Relaxed structures: Mg2Sn2PAs3

In Mg2Sn2PAs3, one P atom in 4 was replaced by N, S or Te. All runs used one cell of 32 atoms, in which the atoms and the lattice relaxed.

N substituting for P in Mg2Sn2PAs3 (C2), 1 in 4, relaxed in r2SCAN:
32
Lattice="-2.671 6.0176 5.3254 -2.671 -6.0176 5.3254 12.9801 0 -0.023" pbc="T T T"
Mg 10.893 -0.012 0.676
As 2.665 -1.371 1.274
Sn 6.868 0.188 2.086
P -1.336 -1.428 2.663
N 5.155 1.395 2.651
Sn 9.639 -2.853 3.219
Sn 3.441 0.188 3.217
Sn 9.706 3.089 3.345
As 1.363 1.581 3.935
As 7.644 -1.371 4.029
As 7.581 4.453 3.996
As 1.277 -4.429 4.084
Mg 5.603 2.718 4.276
Mg 5.716 -2.995 4.606
Mg -0.584 -0.012 4.626
As 10.175 -4.432 5.24
As 3.761 -1.423 5.281
As 3.877 4.595 5.347
As -2.537 1.585 5.388
Mg 1.922 3.023 6.022
Mg 8.415 0.076 6.051
Mg 2.035 -3.299 6.351
As 6.361 1.589 6.544
As 0.057 -1.564 6.632
As 6.275 -4.437 6.693
Sn -2.068 -2.929 7.283
Sn 4.426 0.04 7.317
Sn -2.001 3.165 7.409
P -4.007 -1.476 7.988
P 2.483 1.509 7.977
Sn 0.541 0.04 8.637
Mg -3.448 0.076 9.902

N substituting for P in Mg2Sn2PAs3 (C2), 1 in 4, relaxed in PBEsol:
32
Lattice="-2.6572 6.024 5.315 -2.6572 -6.024 5.315 12.9054 0 -0.0266" pbc="T T T"
Mg 10.814 -0.017 0.677
As 2.662 -1.37 1.245
Sn 6.835 0.182 2.092
N 5.124 1.381 2.644
P -1.329 -1.427 2.657
Sn 9.574 -2.848 3.214
Sn 3.413 0.182 3.196
Sn 9.646 3.1 3.343
As 1.358 1.594 3.924
As 7.587 -1.37 4.043
As 7.511 4.448 3.997
As 1.272 -4.423 4.075
Mg 5.549 2.698 4.254
Mg 5.657 -3.001 4.589
Mg -0.566 -0.017 4.611
As 10.097 -4.434 5.228
As 3.709 -1.42 5.266
As 3.882 4.604 5.337
As -2.506 1.59 5.375
Mg 8.375 0.091 6.049
Mg 1.934 3.023 6.014
Mg 2.042 -3.327 6.349
As 6.319 1.601 6.528
As 0.08 -1.576 6.607
As 6.233 -4.43 6.679
Sn -2.055 -2.924 7.261
Sn 4.4 0.032 7.302
Sn -1.983 3.176 7.389
P -3.986 -1.473 7.972
P 2.467 1.504 7.959
Sn 0.534 0.032 8.616
Mg -3.441 0.091 9.87

S substituting for P in Mg2Sn2PAs3 (C2), 1 in 4, relaxed in r2SCAN:
32
Lattice="-2.7752 6.0178 5.372 -2.7752 -6.0178 5.372 13.4324 0 -0.0519" pbc="T T T"
Mg 11.512 -0.025 0.653
As 2.631 -1.414 1.402
Sn 7.532 0.129 1.855
P -1.388 -1.523 2.686
S 5.329 1.4 2.66
Sn 10.041 -2.951 3.265
Sn 10.084 3.09 3.285
Sn 3.125 0.129 3.465
As 8.026 -1.414 3.918
As 7.995 4.509 3.998
As 1.314 -4.486 4.062
As 1.082 1.636 4.136
Mg 5.97 -2.92 4.548
Mg 5.938 2.971 4.531
Mg -0.854 -0.025 4.668
As 10.613 1.551 5.34
As 3.967 4.533 5.303
As -2.731 -4.467 5.352
As 3.915 -1.485 5.389
Mg 8.61 0.012 6.035
Mg 1.912 3.098 6.144
Mg 1.944 -3.047 6.161
As 6.8 -4.382 6.556
As 6.568 1.532 6.63
As -0.113 -1.509 6.694
Sn -2.202 -2.928 7.407
Sn 4.544 0.064 7.393
Sn -2.159 3.067 7.427
P 2.553 1.509 8.032
P -4.163 -1.453 8.058
Sn 0.563 0.064 8.671
Mg -3.503 0.012 10.029

S substituting for P in Mg2Sn2PAs3 (C2), 1 in 4, relaxed in PBEsol:
32
Lattice="-2.7638 6.017 5.3599 -2.7638 -6.017 5.3599 13.3756 0 -0.0527" pbc="T T T"
Mg 11.464 -0.031 0.658
As 2.62 -1.403 1.399
Sn 7.509 0.131 1.84
P -1.382 -1.527 2.68
S 5.306 1.368 2.654
Sn 9.994 -2.949 3.255
Sn 10.039 3.089 3.278
Sn 3.103 0.131 3.467
As 7.992 -1.403 3.908
As 7.955 4.507 3.996
As 1.308 -4.48 4.062
As 1.074 1.648 4.142
Mg 5.937 -2.909 4.52
Mg 5.906 2.96 4.499
Mg -0.852 -0.031 4.649
As -2.723 -4.467 5.339
As 10.571 1.55 5.328
As 3.955 4.531 5.287
As 3.893 -1.486 5.38
Mg 8.574 0.01 6.029
Mg 1.911 3.108 6.147
Mg 1.942 -3.057 6.168
As 6.774 -4.369 6.526
As 6.54 1.537 6.605
As -0.107 -1.51 6.672
Sn -2.191 -2.928 7.389
Sn 4.528 0.065 7.379
Sn -2.146 3.067 7.413
P -4.146 -1.455 8.04
P 2.542 1.505 8.014
Sn 0.556 0.065 8.648
Mg -3.49 0.01 9.998

Te substituting for P in Mg2Sn2PAs3 (C2), 1 in 4, relaxed in r2SCAN:
32
Lattice="-2.7575 6.1001 5.4215 -2.7575 -6.1001 5.4215 13.4359 0 -0.0059" pbc="T T T"
Mg 11.53 0.011 0.745
Sn 7.619 -0.04 1.953
P -1.379 -1.555 2.711
Te 5.339 1.559 2.708
Sn 10.096 -3.032 3.404
Sn 10.07 3.135 3.355
Sn 3.06 -0.04 3.463
As 1.285 -4.543 4.047
As 8.056 -1.524 4.077
As 1.152 1.624 4.146
Mg 5.978 -3.033 4.642
Mg -0.851 0.011 4.67
Mg 6.062 3.218 4.865
As -2.675 -4.54 5.448
As 10.596 1.56 5.389
As 3.936 4.62 5.385
As 3.985 -1.48 5.452
Mg 1.859 -2.882 5.972
Mg 8.64 -0.019 6.154
Mg 1.942 3.067 6.195
As 6.769 -4.476 6.691
As -0.144 -1.425 6.751
As 6.636 1.557 6.79
As -0.135 4.576 6.76
Sn -2.175 3.068 7.433
Sn -2.15 -2.965 7.482
Sn 4.576 0.088 7.491
P -4.136 -1.506 8.132
P 2.582 1.534 8.129
Sn 0.588 0.088 8.767
As 5.307 -1.425 9.507
Mg -3.477 -0.019 10.104

Te substituting for P in Mg2Sn2PAs3 (C2), 1 in 4, relaxed in PBEsol:
32
Lattice="-2.7382 6.1015 5.4145 -2.7382 -6.1015 5.4145 13.3571 0 0.0018" pbc="T T T"
Mg 11.455 0.004 0.767
Sn 7.56 -0.046 1.959
P -1.369 -1.559 2.707
Te 5.309 1.574 2.708
Sn 10.034 -3.033 3.404
Sn 10.008 3.129 3.361
Sn 3.059 -0.046 3.458
As 1.268 -4.54 4.053
As 8.007 -1.515 4.085
As 1.164 1.623 4.139
Mg 5.947 -3.044 4.631
Mg -0.836 0.004 4.649
Mg 6.032 3.23 4.868
As -2.669 -4.542 5.441
As 3.979 -1.48 5.447
As 10.549 1.559 5.389
As 3.901 4.621 5.383
Mg 1.849 -2.872 5.963
Mg 8.607 -0.025 6.164
Mg 1.934 3.057 6.2
As 6.717 -4.478 6.692
As -0.145 -1.413 6.744
As -0.127 4.586 6.746
As 6.613 1.562 6.778
Sn -2.153 3.068 7.427
Sn -2.128 -2.972 7.469
Sn 4.56 0.091 7.482
P -4.107 -1.518 8.122
P 2.571 1.531 8.123
Sn 0.582 0.091 8.763
As 5.288 -1.413 9.502
Mg -3.465 -0.025 10.081
